AlRuO3 (P4mm)

This crystal was built from BiRuO3 (P4mm; itself made from BiFeO3 by substitution) by replacing Bi by Al.

Method
The geometry is from r2SCAN (VASP, 520 eV cutoff) under symmetry constraints. Values from the machine-learned potential MACE-MPA-0 follow a separate relaxation.

Computing times, on virtual CPUs of a shared Intel Xeon server
Method | k-points | One run
r2SCAN (VASP) | 9×9×10 | 97 s on 1 CPU
rSCAN (VASP) | 9×9×10 | 1.9 min on 1 CPU
MACE-MPA-0 | n/a | under 1 s on 1 CPU
One run is the wall time to compute the 5-atom cell from scratch, at fixed geometry with those k-points, plus any analysis of its bands, orbitals and charges, which differs between methods.

A machine-learned potential finds that this structure, once disturbed, distorts and gains at least 377 meV per atom. The density of states is a broadened average over interpolated bands, and can be 20% or more from the value at the Fermi level itself.

Structure
The crystal is tetragonal (P4mm). Its primitive cell in fractional coordinates:
a, b, c = 3.976, 3.976, 3.769 Å; α, β, γ = 90°, 90°, 90°
O 0 0 0.8764
O 0.5 0 0.2889
O 0 0.5 0.2889
Ru 0 0 0.3815
Al 0.5 0.5 0.2063

Properties
Method | Formation energy (eV/atom) | Volume per atom (Å³) | Bulk modulus (GPa) | Density of states at E_F (states/eV per atom)
r2SCAN | −1.190 | 11.92 | n/a | 0.39
MACE-MPA-0 | −1.293 | 12.21 | 201 | n/a

It has no band gap in r2SCAN, and the states at the Fermi level are mainly Ru d and O p.

Stability
At 0 K, MACE-MPA-0 finds it unstable, with imaginary vibration in a supercell of 40 atoms (down to 283i cm⁻¹).